Relaxed structures: Pb2SnTiO6

Hydrostatic pressure was applied to Pb2SnTiO6. The atoms and the lattice relaxed at each pressure.

Pb2SnTiO6 (P4/mmm), at 6 GPa, relaxed in PBEsol (VASP):
{"group": "P4/mmm", "cell": {"a": 3.967, "c": 7.886}, "sites": [["O", "2e", 0, 0.5, 0.5], ["O", "2f", 0, 0.5, 0], ["O", "2h", 0.5, 0.5, 0.2409], ["Pb", "2g", 0, 0, 0.2404], ["Sn", "1d", 0.5, 0.5, 0.5], ["Ti", "1c", 0.5, 0.5, 0]]}

Pb2SnTiO6 (P4/mmm), at 9 GPa, relaxed in PBEsol (VASP):
{"group": "P4/mmm", "cell": {"a": 3.948, "c": 7.85}, "sites": [["O", "2e", 0, 0.5, 0.5], ["O", "2f", 0, 0.5, 0], ["O", "2h", 0.5, 0.5, 0.241], ["Pb", "2g", 0, 0, 0.2407], ["Sn", "1d", 0.5, 0.5, 0.5], ["Ti", "1c", 0.5, 0.5, 0]]}
